Relaxed structures: MoReS4

In a sheet of MoReS4, every Re atom was replaced by W or Pt. Each began in the structure of MoReS4, and the atoms and the in-plane lattice relaxed within its symmetry.

A sheet of MoPtS4, unstable to distortion according to a learned potential, relaxed in PBEsol:
6
Lattice="0 -5.6916 0 3.2029 0 0 0 0 16.2895" pbc="T T F"
S 0 -2.468 6.516
S 1.601 -5.076 6.725
Mo 1.601 -3.131 8.145
Pt 0 -0.704 8.145
S 1.601 -5.076 9.564
S 0 -2.468 9.773
